Monoclinic PdCu5Sn2 from first principles

The starting structure is that of Cu3Sn (Pmmn), with 1/6 of the Cu replaced by Pd in one ordered arrangement.

VASP relaxed the cell in r2SCAN, with PBE PAW potentials (Cu, Pd, Sn_d), a 500 eV cutoff, Gaussian smearing of 0.1 eV. A copy was also relaxed with PBEsol (GPAW) and the machine-learned potential SevenNet-0.

Computing times, on virtual CPUs of a shared Intel Xeon server
Method | k-points | One run
r2SCAN (VASP) | 8×8×7 | not given
r2SCAN (GPAW) | 8×8×7 | 9.7 min on 8 CPUs
PBEsol (GPAW) | 8×8×7 | 2.8 min on 8 CPUs
LAK (VASP) | 8×8×7 | not given
SevenNet-0 | n/a | under 1 s on 1 CPU
One run is the wall time to compute the 8-atom cell from scratch, at fixed geometry with those k-points, plus any analysis of its bands, orbitals and charges, which differs between methods.

The density of states is a broadened average over interpolated bands, and can be 20% or more from the value at the Fermi level itself. The k-mesh alone can make changes of about 3% in the density of states, so its trend here is hardly resolved.

data_PdCu5Sn2
_symmetry_space_group_name_H-M 'Pm'
_symmetry_Int_Tables_number 6
_cell_length_a 4.774
_cell_length_b 4.386
_cell_length_c 5.506
_cell_angle_alpha 90
_cell_angle_beta 90.7
_cell_angle_gamma 90
loop_
_atom_site_label
_atom_site_fract_x
_atom_site_fract_y
_atom_site_fract_z
Cu1 0.6926 0.5 0.0065
Cu2 0.8476 0 0.2482
Cu3 0.154 0.5 0.2531
Cu4 0.173 0.5 0.7477
Cu5 0.3073 0 0.4982
Pd1 0.8298 0 0.7489
Sn1 0.6611 0.5 0.4944
Sn2 0.3345 0 0.003

Property | Method and value
Formation energy (eV/atom) | r2SCAN gives −0.080, PBEsol gives −0.136, SevenNet-0 gives −0.115
Volume per atom (Å³) | r2SCAN gives 14.41, PBEsol gives 14.20, SevenNet-0 gives 14.81
Bulk modulus (GPa) | SevenNet-0 gives 119
Density of states at E_F (states/eV per atom) | r2SCAN gives 0.29, PBEsol gives 0.30

It has no band gap in r2SCAN.

At 0 K, SevenNet-0 finds no imaginary vibration in a supercell of 64 atoms.